Relaxed structures: Mo4Se3

In Mo4Se3, every Se atom was replaced by S or Te. Each began in the structure of Mo4Se3, and the atoms and the lattice relaxed within its symmetry.

Mo4Se3 (R-3m), unstable to distortion according to a learned potential, relaxed in LDA (CP2K):
{"group": "R-3m", "cell": {"a": 3.117, "c": 41.536}, "sites": [["Mo", "6c", 0, 0, 0.1473], ["Mo", "6c", 0, 0, 0.286], ["Se", "3a", 0, 0, 0], ["Se", "6c", 0, 0, 0.4225]]}

Mo4S3 (R-3m), unstable to distortion according to a learned potential, relaxed in LDA (CP2K):
{"group": "R-3m", "cell": {"a": 3.046, "c": 39.393}, "sites": [["Mo", "6c", 0, 0, 0.1457], ["Mo", "6c", 0, 0, 0.2865], ["S", "3a", 0, 0, 0], ["S", "6c", 0, 0, 0.4208]]}

Mo4Te3 (R-3m), unstable to distortion according to a learned potential, relaxed in LDA (CP2K):
{"group": "R-3m", "cell": {"a": 3.268, "c": 43.739}, "sites": [["Mo", "6c", 0, 0, 0.1488], ["Mo", "6c", 0, 0, 0.2856], ["Te", "3a", 0, 0, 0], ["Te", "6c", 0, 0, 0.4253]]}

Mo4S3 (R-3m), held on the lattice of Mo4Se3, relaxed in PBE+D3(BJ) (VASP):
{"group": "R-3m", "cell": {"a": 3.124, "c": 41.703}, "sites": [["Mo", "6c", 0, 0, 0.1471], ["Mo", "6c", 0, 0, 0.288], ["S", "3a", 0, 0, 0], ["S", "6c", 0, 0, 0.4164]]}

Mo4S3 (R-3m), held on the lattice of Mo4Se3, relaxed in LDA (CP2K):
{"group": "R-3m", "cell": {"a": 3.117, "c": 41.537}, "sites": [["Mo", "6c", 0, 0, 0.1474], ["Mo", "6c", 0, 0, 0.2884], ["S", "3a", 0, 0, 0], ["S", "6c", 0, 0, 0.4156]]}
